Relaxed structures: Ni2CuSb

One point defect at a time was put into Ni2CuSb: Ni vacancy; Cu-on-Ni antisite; Cu vacancy. The perfect cell has 32 atoms. Its lattice was held, and the atoms relaxed.

Ni2CuSb (Fm-3m), relaxed in r2SCAN:
{"group": "Fm-3m", "cell": {"a": 5.924}, "sites": [["Cu", "4a", 0, 0, 0], ["Ni", "8c", 0.25, 0.25, 0.25], ["Sb", "4b", 0, 0, 0.5]]}

Ni2CuSb (Fm-3m), relaxed in PBEsol:
{"group": "Fm-3m", "cell": {"a": 5.901}, "sites": [["Cu", "4a", 0, 0, 0], ["Ni", "8c", 0.25, 0.25, 0.25], ["Sb", "4b", 0, 0, 0.5]]}

Ni2CuSb (Fm-3m), relaxed in r2SCAN+rVV10:
{"group": "Fm-3m", "cell": {"a": 5.901}, "sites": [["Cu", "4a", 0, 0, 0], ["Ni", "8c", 0.25, 0.25, 0.25], ["Sb", "4b", 0, 0, 0.5]]}

A neutral Ni vacancy in Ni2CuSb (Fm-3m), 32-atom cell, relaxed in r2SCAN:
{"group": "F-43m", "cell": {"a": 11.848}, "sites": [["Cu", "16e", 0.1222, 0.1222, 0.1222], ["Cu", "16e", 0.1259, 0.1259, 0.6259], ["Ni", "4b", 0, 0, 0.5], ["Ni", "4c", 0.25, 0.25, 0.25], ["Ni", "4d", 0.25, 0.25, 0.75], ["Ni", "24f", 0, 0, 0.2513], ["Ni", "24g", 0.0013, 0.25, 0.25], ["Sb", "16e", 0.1226, 0.1226, 0.8774], ["Sb", "16e", 0.1251, 0.1251, 0.3749]]}

A neutral Ni vacancy in Ni2CuSb (Fm-3m), 32-atom cell, relaxed in PBEsol:
{"group": "F-43m", "cell": {"a": 11.802}, "sites": [["Cu", "16e", 0.1219, 0.1219, 0.1219], ["Cu", "16e", 0.126, 0.126, 0.626], ["Ni", "4b", 0, 0, 0.5], ["Ni", "4c", 0.25, 0.25, 0.25], ["Ni", "4d", 0.25, 0.25, 0.75], ["Ni", "24f", 0, 0, 0.252], ["Ni", "24g", 0.0008, 0.25, 0.25], ["Sb", "16e", 0.1219, 0.1219, 0.8781], ["Sb", "16e", 0.1253, 0.1253, 0.3747]]}

A neutral Ni vacancy in Ni2CuSb (Fm-3m), 32-atom cell, relaxed in r2SCAN+rVV10:
{"group": "F-43m", "cell": {"a": 11.802}, "sites": [["Cu", "16e", 0.1221, 0.1221, 0.1221], ["Cu", "16e", 0.1259, 0.1259, 0.6259], ["Ni", "4b", 0, 0, 0.5], ["Ni", "4c", 0.25, 0.25, 0.25], ["Ni", "4d", 0.25, 0.25, 0.75], ["Ni", "24f", 0, 0, 0.2515], ["Ni", "24g", 0.0011, 0.25, 0.25], ["Sb", "16e", 0.1223, 0.3777, 0.6223], ["Sb", "16e", 0.1252, 0.1252, 0.3748]]}

A neutral Cu-on-Ni antisite in Ni2CuSb (Fm-3m), 32-atom cell, relaxed in r2SCAN:
{"group": "F-43m", "cell": {"a": 11.848}, "sites": [["Cu", "4a", 0, 0, 0], ["Cu", "16e", 0.1246, 0.1246, 0.6246], ["Cu", "16e", 0.1251, 0.1251, 0.1251], ["Ni", "4b", 0, 0, 0.5], ["Ni", "4c", 0.25, 0.25, 0.25], ["Ni", "4d", 0.25, 0.25, 0.75], ["Ni", "24f", 0, 0, 0.248], ["Ni", "24g", 0.0021, 0.25, 0.25], ["Sb", "16e", 0.1245, 0.1245, 0.3755], ["Sb", "16e", 0.1274, 0.1274, 0.8726]]}

A neutral Cu-on-Ni antisite in Ni2CuSb (Fm-3m), 32-atom cell, relaxed in PBEsol:
{"group": "F-43m", "cell": {"a": 11.802}, "sites": [["Cu", "4a", 0, 0, 0], ["Cu", "16e", 0.1247, 0.1247, 0.6247], ["Cu", "16e", 0.125, 0.375, 0.375], ["Ni", "4b", 0, 0, 0.5], ["Ni", "4c", 0.25, 0.25, 0.25], ["Ni", "4d", 0.25, 0.25, 0.75], ["Ni", "24f", 0, 0, 0.2482], ["Ni", "24g", 0.0021, 0.25, 0.25], ["Sb", "16e", 0.1245, 0.1245, 0.3755], ["Sb", "16e", 0.1273, 0.1273, 0.8727]]}

A neutral Cu-on-Ni antisite in Ni2CuSb (Fm-3m), 32-atom cell, relaxed in r2SCAN+rVV10:
{"group": "F-43m", "cell": {"a": 11.802}, "sites": [["Cu", "4a", 0, 0, 0], ["Cu", "16e", 0.1246, 0.1246, 0.6246], ["Cu", "16e", 0.1251, 0.1251, 0.1251], ["Ni", "4b", 0, 0, 0.5], ["Ni", "4c", 0.25, 0.25, 0.25], ["Ni", "4d", 0.25, 0.25, 0.75], ["Ni", "24f", 0, 0, 0.2481], ["Ni", "24g", 0.002, 0.25, 0.25], ["Sb", "16e", 0.1245, 0.1245, 0.3755], ["Sb", "16e", 0.1274, 0.1274, 0.8726]]}

A neutral Cu vacancy in Ni2CuSb (Fm-3m), 32-atom cell, relaxed in r2SCAN:
{"group": "Fm-3m", "cell": {"a": 11.848}, "sites": [["Cu", "4b", 0, 0, 0.5], ["Cu", "24d", 0, 0.25, 0.25], ["Ni", "32f", 0.1235, 0.1235, 0.3765], ["Ni", "32f", 0.1267, 0.1267, 0.1267], ["Sb", "8c", 0.25, 0.25, 0.25], ["Sb", "24e", 0, 0, 0.246]]}

A neutral Cu vacancy in Ni2CuSb (Fm-3m), 32-atom cell, relaxed in PBEsol:
{"group": "Fm-3m", "cell": {"a": 11.802}, "sites": [["Cu", "4b", 0, 0, 0.5], ["Cu", "24d", 0, 0.25, 0.25], ["Ni", "32f", 0.1235, 0.1235, 0.3765], ["Ni", "32f", 0.1265, 0.1265, 0.1265], ["Sb", "8c", 0.25, 0.25, 0.25], ["Sb", "24e", 0, 0, 0.246]]}

A neutral Cu vacancy in Ni2CuSb (Fm-3m), 32-atom cell, relaxed in r2SCAN+rVV10:
{"group": "Fm-3m", "cell": {"a": 11.802}, "sites": [["Cu", "4b", 0, 0, 0.5], ["Cu", "24d", 0, 0.25, 0.25], ["Ni", "32f", 0.1236, 0.1236, 0.3764], ["Ni", "32f", 0.1265, 0.1265, 0.1265], ["Sb", "8c", 0.25, 0.25, 0.25], ["Sb", "24e", 0, 0, 0.2461]]}
